Crystal record: Tl3AsO3 (R3m)

This crystal was derived from Tl3AsS3 (R3m) by replacing S by O.

VASP relaxed the cell in r2SCAN, with PBE PAW potentials (O, As, Tl_d), a 520 eV cutoff, Gaussian smearing of 0.02 eV. That geometry also served for the hybrid HSE06 (VASP). A copy was also relaxed with PBEsol (VASP) and the machine-learned potential SevenNet-l3i5.

Computing times, on virtual CPUs of a shared server
Method | k-points | One run
r2SCAN (VASP) | 6×6×6 | not given
r2SCAN (GPAW) | 6×6×6 | 2.7 min on 8 CPUs
PBEsol (VASP) | 6×6×6 | not given
rSCAN (VASP) | 6×6×6 | not given
HSE06 (VASP) | 3×3×3 | not given
SevenNet-l3i5 | n/a | under 1 s on 1 CPU
One run is the wall time to compute the 7-atom cell from scratch, at fixed geometry with those k-points, plus any analysis of its bands, orbitals and charges, which differs between methods.

A machine-learned potential finds that this structure, once disturbed, distorts and gains at least 45 meV per atom. The HSE06 k-mesh misses a band edge, which was reached by a step of 0.28 eV along the r2SCAN bands. Spin-orbit coupling is left out of the properties listed below, though the crystal holds Tl. In r2SCAN, the conduction edge lies off the points of symmetry and was only roughly located, which at times puts the electron mass 10% or more off.

The crystal is trigonal (R3m). Its primitive cell in fractional coordinates:
a, b, c = 5.536, 5.536, 5.536 Å; α, β, γ = 105.37°, 105.37°, 105.37°
O 0.0795 0.3909 0.3909
O 0.3909 0.3909 0.0795
O 0.3909 0.0795 0.3909
As 0.4137 0.4137 0.4137
Tl 0.631 0.0346 0.0346
Tl 0.0346 0.0346 0.631
Tl 0.0346 0.631 0.0346

Tl has 3 O at 2.59 to 2.65 Å; As has 3 O at 1.79 Å.

Band gap (eV): r2SCAN gives 1.49, HSE06 gives 1.94, PBEsol gives 1.18
Formation energy (eV/atom): r2SCAN gives −0.955, PBEsol gives −0.853, SevenNet-l3i5 gives −0.878
Volume per atom (Å³): r2SCAN gives 21.02, PBEsol gives 19.98, SevenNet-l3i5 gives 22.61
Harmonic-mean electron mass (m_e): r2SCAN gives 0.656, PBEsol gives 0.577
Harmonic-mean hole mass (m_e): r2SCAN gives 1.03
Long-wavelength refractive index: PBEsol gives 2.80
Highest TO phonon at Γ (cm⁻¹): PBEsol gives 635, SevenNet-l3i5 gives 653

In r2SCAN the gap is indirect.

At 0 K, PBEsol finds it unstable against strain.